Relaxed structures: Sr3MgNb2O9

A uniaxial stress strained Sr3MgNb2O9 along [11-20]. Positive strain is tensile. The atoms and the rest of the lattice relaxed, so that the only stress is the imposed one.

Sr3MgNb2O9 (P-3m1), -0.5% uniaxial strain along [11-20], relaxed in PBE:
{"group": "C2/m", "cell": {"a": 9.894, "b": 5.676, "c": 7.012, "beta": 90.02}, "sites": [["Mg", "2c", 0, 0, 0.5], ["Nb", "4i", 0.1664, 0.5, 0.819], ["O", "2b", 0, 0.5, 0], ["O", "4e", 0.25, 0.25, 0], ["O", "4i", 0.1703, 0, 0.3289], ["O", "8j", 0.0839, 0.2534, 0.673], ["Sr", "2a", 0, 0, 0], ["Sr", "4i", 0.1664, 0.5, 0.331]]}

Sr3MgNb2O9 (P-3m1), +0.5% uniaxial strain along [11-20], relaxed in PBE:
{"group": "C2/m", "cell": {"a": 9.868, "b": 5.733, "c": 6.996, "beta": 90.02}, "sites": [["Mg", "2c", 0, 0, 0.5], ["Nb", "4i", 0.1669, 0.5, 0.1811], ["O", "2b", 0, 0.5, 0], ["O", "4e", 0.25, 0.25, 0], ["O", "4i", 0.1684, 0, 0.6735], ["O", "8j", 0.0854, 0.2546, 0.3284], ["Sr", "2a", 0, 0, 0], ["Sr", "4i", 0.1669, 0.5, 0.6695]]}

Sr3MgNb2O9 (P-3m1), +1% uniaxial strain along [11-20], relaxed in PBE:
{"group": "C2/m", "cell": {"a": 9.855, "b": 5.762, "c": 6.988, "beta": 90.04}, "sites": [["Mg", "2c", 0, 0, 0.5], ["Nb", "4i", 0.1672, 0.5, 0.1812], ["O", "2b", 0, 0.5, 0], ["O", "4e", 0.25, 0.25, 0], ["O", "4i", 0.1673, 0, 0.6748], ["O", "8j", 0.0862, 0.2553, 0.3291], ["Sr", "2a", 0, 0, 0], ["Sr", "4i", 0.167, 0.5, 0.6698]]}

Sr3MgNb2O9 (P-3m1), +1% uniaxial strain along [11-20], other dimensions held, relaxed in PBE:
{"group": "C2/m", "cell": {"a": 9.881, "b": 5.762, "c": 7.004, "beta": 90.0}, "sites": [["Mg", "2c", 0, 0, 0.5], ["Nb", "4i", 0.167, 0.5, 0.8189], ["O", "2b", 0, 0.5, 0], ["O", "4e", 0.25, 0.25, 0], ["O", "4i", 0.168, 0, 0.3255], ["O", "8j", 0.0859, 0.2553, 0.6715], ["Sr", "2a", 0, 0, 0], ["Sr", "4i", 0.167, 0.5, 0.3299]]}
